Relaxed structures: Zn2SnGeO6

In Zn2SnGeO6, one Ge atom in 4 was replaced by Ga, In or Sb. All runs used one cell of 40 atoms, in which the atoms and the lattice relaxed.

Ga substituting for Ge in Zn2SnGeO6 (R3), 1 in 4, relaxed in PBE (VASP):
{"group": "R3", "cell": {"a": 10.447, "c": 13.862}, "sites": [["Ga", "3a", 0, 0, 0.9969], ["Ge", "9b", 0.0007, 0.5006, 0.0006], ["O", "9b", 0.0006, 0.1831, 0.2652], ["O", "9b", 0.0175, 0.6684, 0.9335], ["O", "9b", 0.0212, 0.1761, 0.9299], ["O", "9b", 0.0243, 0.8393, 0.4266], ["O", "9b", 0.0244, 0.3394, 0.4243], ["O", "9b", 0.1519, 0.144, 0.0958], ["O", "9b", 0.1608, 0.6859, 0.4261], ["O", "9b", 0.1652, 0.0184, 0.5981], ["Sn", "3a", 0, 0, 0.4968], ["Sn", "9b", 0.0008, 0.5, 0.4974], ["Zn", "3a", 0, 0, 0.2114], ["Zn", "3a", 0, 0, 0.7144], ["Zn", "9b", 0.0005, 0.4996, 0.2197], ["Zn", "9b", 0.0026, 0.5017, 0.7134]]}

In substituting for Ge in Zn2SnGeO6 (R3), 1 in 4, spin-polarized, relaxed in PBE (VASP):
{"group": "R3", "cell": {"a": 10.51, "c": 13.993}, "sites": [["Ge", "9b", 0.1668, 0.3337, 0.3338], ["In", "3a", 0, 0, 0.9946], ["O", "9b", 0.0016, 0.182, 0.2665], ["O", "9b", 0.0179, 0.6701, 0.9362], ["O", "9b", 0.0197, 0.188, 0.9262], ["O", "9b", 0.0229, 0.3398, 0.4218], ["O", "9b", 0.0275, 0.8414, 0.4285], ["O", "9b", 0.154, 0.1533, 0.1016], ["O", "9b", 0.1615, 0.6861, 0.4265], ["O", "9b", 0.1652, 0.0205, 0.5978], ["Sn", "3a", 0, 0, 0.4976], ["Sn", "9b", 0.1661, 0.3337, 0.8294], ["Zn", "3a", 0, 0, 0.2145], ["Zn", "3a", 0, 0, 0.7141], ["Zn", "9b", 0.0057, 0.5037, 0.2169], ["Zn", "9b", 0.1681, 0.8305, 0.045]]}

Sb substituting for Ge in Zn2SnGeO6 (R3), 1 in 4, relaxed in PBE (VASP):
{"group": "R3", "cell": {"a": 10.54, "c": 13.967}, "sites": [["Ge", "9b", 0.168, 0.3361, 0.3334], ["O", "9b", 0.0151, 0.1722, 0.9276], ["O", "9b", 0.0198, 0.6686, 0.9319], ["O", "9b", 0.0241, 0.3416, 0.4237], ["O", "9b", 0.0286, 0.8441, 0.4261], ["O", "9b", 0.1493, 0.4814, 0.9319], ["O", "9b", 0.1512, 0.1503, 0.0931], ["O", "9b", 0.1592, 0.6841, 0.4252], ["O", "9b", 0.1657, 0.0182, 0.5975], ["Sb", "3a", 0, 0, 0.0011], ["Sn", "3a", 0, 0, 0.4995], ["Sn", "9b", 0.1672, 0.3345, 0.8298], ["Zn", "3a", 0, 0, 0.2372], ["Zn", "3a", 0, 0, 0.7167], ["Zn", "9b", 0.0052, 0.5052, 0.2161], ["Zn", "9b", 0.1711, 0.3434, 0.0492]]}
